Ta3Ru4Cu (Pmmm)

The starting structure is a calculated one from the Alexandria database (agm006058269).

How was it computed?
PBEsol: plane-wave DFT (VASP), gave the structure
MACE-MPA-0: machine-learned potential, relaxed for itself
TASK: meta-GGA DFT (VASP), at the PBEsol geometry
r2SCAN: meta-GGA DFT (VASP), relaxed for itself

Computing times, on virtual CPUs of a shared AMD EPYC server
Method | k-points | One run
PBEsol (VASP) | 11×9×4 | not given
TASK (VASP) | 11×9×4 | not given
r2SCAN (VASP) | 11×9×4 | not given
MACE-MPA-0 | n/a | under 1 s on 1 CPU
PBEsol+DMFT (w2dynamics) | 10×8×4 | 13 min on 16 CPUs
One run is the wall time to compute the 8-atom cell from scratch, at fixed geometry with those k-points, plus any analysis of its bands, orbitals and charges, which differs between methods. DMFT's k-points and times are for primitive cells, which can have fewer atoms, and one run covers its bands and all the iterations of its loop.

TASK is a meta-GGA for band gaps, whose exchange depends strongly on the kinetic energy density, with LDA correlation. The density of states is a broadened average over interpolated bands, and can be 20% or more from the value at the Fermi level itself.

Where are the atoms?
The crystal is orthorhombic, Pmmm (No. 47), with a = 3.247 Å, b = 4.261 Å, c = 8.559 Å. Its sites are Cu 1c (0, 0, 1/2); Ru 1f (1/2, 1/2, 0), 1h (1/2, 1/2, 1/2), 2s (1/2, 0, 0.245); Ta 1a (0, 0, 0), 2r (0, 1/2, 0.271).

What is known of its stability?
At 0 K, MACE-MPA-0 finds no imaginary vibration in a supercell of 64 atoms.

What does the calculation predict?
Formation energy (eV/atom): PBEsol gives −0.277, MACE-MPA-0 gives −0.321
Volume per atom (Å³): PBEsol gives 14.80, MACE-MPA-0 gives 15.15, r2SCAN gives 15.08
Bulk modulus (GPa): MACE-MPA-0 gives 257
Density of states at E_F (states/eV per atom): PBEsol gives 0.36, TASK gives 0.28, r2SCAN gives 0.29

It has no band gap in PBEsol, and the states at the Fermi level are mainly Ru d and Ta d. Dynamical mean-field theory (PBEsol+DMFT in w2dynamics; U = 4.7 eV and J = 0.62 eV on Ru d) describes the paramagnet at 600 K. Such results depend on U and J. The paramagnet is a Fermi liquid. It has a mass enhancement of 1.1 and no large unscreened d moment.